PdAu2In4 (R-3m)

The starting structure is a calculated one from the Alexandria database (agm005886389).

r2SCAN: meta-GGA DFT (our DFT code), gave the structure
PBEsol: plane-wave DFT (our DFT code), relaxed for itself
SevenNet-l3i5: machine-learned potential, relaxed for itself
N12: plane-wave DFT (VASP), relaxed for itself

Computing times, on virtual CPUs of a shared AMD EPYC server
Method | k-points | One run
r2SCAN (our DFT code) | 10×10×10 | 2.1 min on 1 CPU
r2SCAN (VASP) | 10×10×10 | not given
PBEsol (our DFT code) | 10×10×10 | 72 s on 1 CPU
N12 (VASP) | 10×10×10 | not given
SCAN (VASP) | 10×10×10 | not given
HSE06 (our DFT code) | 8×8×8 | 2.8 min on 12 CPUs
SevenNet-l3i5 | n/a | under 1 s on 1 CPU
One run is the wall time to compute the 7-atom cell from scratch, at fixed geometry with those k-points, plus any analysis of its bands, orbitals and charges, which differs between methods.

N12 is a nonseparable gradient functional of the Minnesota family, fitted to molecules and solids. The density of states is a broadened average over interpolated bands, and can be 20% or more from the value at the Fermi level itself.

The crystal is trigonal (R-3m). Its primitive cell in extended XYZ format, in Å:
7
Lattice="2.1685 3.756 0 -2.1685 3.756 0 0 -2.504 9.6022" pbc="T T T"
Pd 0 0 0
In 0 0 5.708
In 0 5.008 3.894
In 0 2.504 1.249
In 0 2.504 8.353
Au 0 0 2.745
Au 0 5.008 6.857

Property | r2SCAN | PBEsol | SevenNet-l3i5 | N12
Formation energy (eV/atom) | −0.347 | −0.286 | −0.288 | −0.176
Volume per atom (Å³) | 22.35 | 21.90 | 23.34 | 22.35
Bulk modulus (GPa) | n/a | n/a | 68 | n/a
Density of states at E_F (states/eV per atom) | 0.36 | 0.37 | n/a | 0.38
Highest phonon at Γ (cm⁻¹) | n/a | 183 | 150 | n/a

It has no band gap in r2SCAN. It has none in HSE06 either.

At 0 K, PBEsol finds no imaginary vibration at the zone centre.